Relaxed structures: BaTiV2O8

Hydrostatic pressure was applied to BaTiV2O8. The atoms and the lattice relaxed at each pressure.

BaTiV2O8 (I-4m2), at 1.5 GPa, relaxed in LDA (VASP):
{"group": "I-4m2", "cell": {"a": 7.163, "c": 6.025}, "sites": [["Ba", "2b", 0, 0, 0.5], ["O", "8i", 0, 0.2071, 0.8531], ["O", "8i", 0, 0.3381, 0.4576], ["Ti", "2d", 0, 0.5, 0.75], ["V", "2a", 0, 0, 0], ["V", "2c", 0, 0.5, 0.25]]}

BaTiV2O8 (I-4m2), at 3 GPa, relaxed in LDA (VASP):
{"group": "I-4m2", "cell": {"a": 7.133, "c": 6.011}, "sites": [["Ba", "2b", 0, 0, 0.5], ["O", "8i", 0, 0.208, 0.8532], ["O", "8i", 0, 0.3376, 0.4577], ["Ti", "2d", 0, 0.5, 0.75], ["V", "2a", 0, 0, 0], ["V", "2c", 0, 0.5, 0.25]]}

BaTiV2O8 (I-4m2), at 6 GPa, relaxed in LDA (VASP):
{"group": "I-4m2", "cell": {"a": 7.078, "c": 5.984}, "sites": [["Ba", "2b", 0, 0, 0.5], ["O", "8i", 0, 0.2094, 0.8534], ["O", "8i", 0, 0.3367, 0.4577], ["Ti", "2d", 0, 0.5, 0.75], ["V", "2a", 0, 0, 0], ["V", "2c", 0, 0.5, 0.25]]}
